Relaxed structures: Mn2SSe2

A second layer was laid on a sheet of Mn2SSe2, in different stackings. The atoms and the in-plane lattice relaxed, and the threefold axis kept the layers from sliding.

A sheet of Mn2SSe2, spin-polarized, relaxed in r2SCAN+rVV10 (our DFT code):
5
Lattice="3.5588 0 0 -1.7794 3.082 0 0 0 18.8916" pbc="T T F"
Se 0 2.055 6.492
Mn 1.779 1.027 7.892
S 0 0 9.446
Mn 0 2.055 10.999
Se 1.779 1.027 12.399

A sheet of Mn2SSe2, spin-polarized, relaxed in rVV10 (VASP):
5
Lattice="3.5715 0 0 -1.7858 3.093 0 0 0 18.8916" pbc="T T F"
Se 0 2.062 6.463
Mn 1.786 1.031 7.891
S 0 0 9.446
Mn 0 2.062 11
Se 1.786 1.031 12.429

A sheet of Mn2SSe2, spin-polarized, relaxed in LDA (our DFT code):
5
Lattice="3.3623 0 0 -1.6812 2.9119 0 0 0 18.8916" pbc="T T F"
Se 0 1.941 6.593
Mn 1.681 0.971 8.029
S 0 0 9.446
Mn 0 1.941 10.862
Se 1.681 0.971 12.298

A sheet of Mn2SSe2, two layers, parallel, Se over S, spin-polarized, relaxed in r2SCAN+rVV10 (our DFT code):
10
Lattice="3.5671 0 0 -1.7835 3.0892 0 0 0 27.8865" pbc="T T F"
Se 0 2.059 6.531
Mn 1.784 1.03 7.926
S 0 0 9.481
Mn 0 2.059 11.028
Se 1.784 1.03 12.422
Se 0 0 15.465
Mn 0 2.059 16.859
S 1.784 1.03 18.406
Mn 0 0 19.96
Se 0 2.059 21.356

A sheet of Mn2SSe2, two layers, parallel, Se over S, spin-polarized, relaxed in rVV10 (VASP):
10
Lattice="3.5804 0 0 -1.7902 3.1007 0 0 0 27.8865" pbc="T T F"
Se 0 2.067 6.509
Mn 1.79 1.034 7.933
S 0 0 9.489
Mn 0 2.067 11.033
Se 1.79 1.034 12.454
Se 0 0 15.433
Mn 0 2.067 16.854
S 1.79 1.034 18.397
Mn 0 0 19.954
Se 0 2.067 21.378

A sheet of Mn2SSe2, two layers, parallel, Se over S, spin-polarized, relaxed in LDA (our DFT code):
10
Lattice="3.3736 0 0 -1.6868 2.9217 0 0 0 27.8865" pbc="T T F"
Se 0 1.948 6.979
Mn 1.687 0.974 8.409
S 0 0 9.792
Mn 0 1.948 11.192
Se 1.687 0.974 12.617
Se 0 0 15.269
Mn 0 1.948 16.694
S 1.687 0.974 18.095
Mn 0 0 19.477
Se 0 1.948 20.907

A sheet of Mn2SSe2, two layers, parallel, Se over Se, spin-polarized, relaxed in r2SCAN+rVV10 (our DFT code):
10
Lattice="3.5609 0 0 -1.7804 3.0838 0 0 0 28.5865" pbc="T T F"
Se 0 2.056 6.594
Mn 1.78 1.028 7.992
S 0 0 9.549
Mn 0 2.056 11.096
Se 1.78 1.028 12.495
Se 1.78 1.028 16.091
Mn 0 0 17.491
S 0 2.056 19.038
Mn 1.78 1.028 20.595
Se 0 0 21.993

A sheet of Mn2SSe2, two layers, parallel, Se over Se, spin-polarized, relaxed in rVV10 (VASP):
10
Lattice="3.5733 0 0 -1.7867 3.0946 0 0 0 28.5865" pbc="T T F"
Se 0 2.063 6.576
Mn 1.787 1.032 8.003
S 0 0 9.565
Mn 0 2.063 11.113
Se 1.787 1.032 12.542
Se 1.787 1.032 16.045
Mn 0 0 17.474
S 0 2.063 19.022
Mn 1.787 1.032 20.584
Se 0 0 22.011

A sheet of Mn2SSe2, two layers, parallel, Se over Se, spin-polarized, relaxed in LDA (our DFT code):
10
Lattice="3.3608 0 0 -1.6804 2.9105 0 0 0 28.5865" pbc="T T F"
Se 0 1.94 6.928
Mn 1.68 0.97 8.365
S 0 0 9.756
Mn 0 1.94 11.165
Se 1.68 0.97 12.605
Se 1.68 0.97 15.981
Mn 0 0 17.422
S 0 1.94 18.83
Mn 1.68 0.97 20.221
Se 0 0 21.659

A sheet of Mn2SSe2, two layers, turned 180°, Se over S, spin-polarized, relaxed in r2SCAN+rVV10 (our DFT code):
10
Lattice="3.5655 0 0 -1.7827 3.0878 0 0 0 27.8865" pbc="T T F"
Se 0 2.059 6.519
Mn 1.783 1.029 7.915
S 0 0 9.47
Mn 0 2.059 11.018
Se 1.783 1.029 12.411
Se 0 0 15.471
Mn 1.783 1.029 16.872
S 0 2.059 18.414
Mn 0 0 19.973
Se 1.783 1.029 21.369

A sheet of Mn2SSe2, two layers, turned 180°, Se over S, spin-polarized, relaxed in rVV10 (VASP):
10
Lattice="3.5792 0 0 -1.7896 3.0996 0 0 0 27.8865" pbc="T T F"
Se 0 2.066 6.464
Mn 1.79 1.033 7.889
S 0 0 9.447
Mn 0 2.066 10.997
Se 1.79 1.033 12.417
Se 0 0 15.466
Mn 1.79 1.033 16.893
S 0 2.066 18.438
Mn 0 0 19.998
Se 1.79 1.033 21.423

A sheet of Mn2SSe2, two layers, turned 180°, Se over S, spin-polarized, relaxed in LDA (our DFT code):
10
Lattice="3.3656 0 0 -1.6828 2.9147 0 0 0 27.8865" pbc="T T F"
Se 0 1.943 6.902
Mn 1.683 0.972 8.335
S 0 0 9.73
Mn 0 1.943 11.143
Se 1.683 0.972 12.569
Se 0 0 15.329
Mn 1.683 0.972 16.775
S 0 1.943 18.164
Mn 0 0 19.526
Se 1.683 0.972 20.959

A sheet of Mn2SSe2, two layers, turned 180°, Se over Se, spin-polarized, relaxed in r2SCAN+rVV10 (our DFT code):
10
Lattice="3.5608 0 0 -1.7804 3.0837 0 0 0 28.5865" pbc="T T F"
Se 0 2.056 6.581
Mn 1.78 1.028 7.98
S 0 0 9.536
Mn 0 2.056 11.084
Se 1.78 1.028 12.483
Se 1.78 1.028 16.103
Mn 0 2.056 17.503
S 0 0 19.051
Mn 1.78 1.028 20.607
Se 0 2.056 22.005

A sheet of Mn2SSe2, two layers, turned 180°, Se over Se, spin-polarized, relaxed in rVV10 (VASP):
10
Lattice="3.5731 0 0 -1.7866 3.0944 0 0 0 28.5865" pbc="T T F"
Se 0 2.063 6.577
Mn 1.787 1.031 8.005
S 0 0 9.565
Mn 0 2.063 11.113
Se 1.787 1.031 12.541
Se 1.787 1.031 16.046
Mn 0 2.063 17.474
S 0 0 19.022
Mn 1.787 1.031 20.582
Se 0 2.063 22.009

A sheet of Mn2SSe2, two layers, turned 180°, Se over Se, spin-polarized, relaxed in LDA (our DFT code):
10
Lattice="3.3607 0 0 -1.6804 2.9105 0 0 0 28.5865" pbc="T T F"
Se 0 1.94 6.944
Mn 1.68 0.97 8.382
S 0 0 9.77
Mn 0 1.94 11.176
Se 1.68 0.97 12.617
Se 1.68 0.97 15.97
Mn 0 1.94 17.41
S 0 0 18.816
Mn 1.68 0.97 20.205
Se 0 1.94 21.642
